Crystal record: Pd2Pb (P63/mmc)

This crystal was modelled from Pd2Cd (P63/mmc; itself made from Cu2Cd by substitution) by replacing Cd by Pb.

Method
We optimised the atoms and lattice with plane-wave PBE in Quantum ESPRESSO, keeping the symmetry. For comparison we relaxed it with the machine-learned potential PET-MAD-S 1.6.

Computing times, on virtual CPUs of a shared server
Method | k-points | One run
PBE (Quantum ESPRESSO) | 7×7×2 | 4.5 min on 16 CPUs
PET-MAD-S 1.6 | n/a | under 1 s on 1 CPU
One run is the wall time to compute the 24-atom cell from scratch, at fixed geometry with those k-points, plus any analysis of its bands, orbitals and charges, which differs between methods.

A machine-learned potential finds that this structure, once disturbed, distorts and gains at least 75 meV per atom. The density of states is a broadened average over interpolated bands, and can be 20% or more from the value at the Fermi level itself.

Structure
The crystal is hexagonal (P63/mmc). Its primitive cell in extended XYZ format, in Å:
24
Lattice="5.4927 0 0 -2.7464 4.7568 0 0 0 17.7853" pbc="T T T"
Pd 2.746 3.187 13.339
Pd 0 1.57 4.446
Pd -1.387 3.972 4.446
Pd 2.746 1.586 15.557
Pd 2.746 0 8.893
Pd 2.746 1.586 11.121
Pd 1.359 0.785 13.339
Pd -1.373 2.378 8.893
Pd 1.373 2.378 8.893
Pd 4.133 0.785 13.339
Pd 0 3.171 6.664
Pd 1.387 3.972 4.446
Pd -1.373 2.378 0
Pd 1.373 2.378 0
Pd 0 3.171 2.229
Pd 2.746 0 0
Pb 0 3.171 15.032
Pb 0 0 10.575
Pb 2.746 1.586 2.754
Pb 0 0 7.211
Pb 0 0 16.103
Pb 0 0 1.682
Pb 0 3.171 11.646
Pb 2.746 1.586 6.139

Properties
Method | Formation energy (eV/atom) | Volume per atom (Å³) | Density of states within 0.4 eV of E_F (states/eV per atom)
PBE | −0.117 | 19.36 | 0.70
PET-MAD-S 1.6 | −0.152 | 18.98 | n/a

It has no band gap in PBE, and the states at the Fermi level are mainly Pd d.

Stability
At 0 K, PET-MAD-S 1.6 finds it unstable, with imaginary vibration at the zone centre (down to 64i cm⁻¹).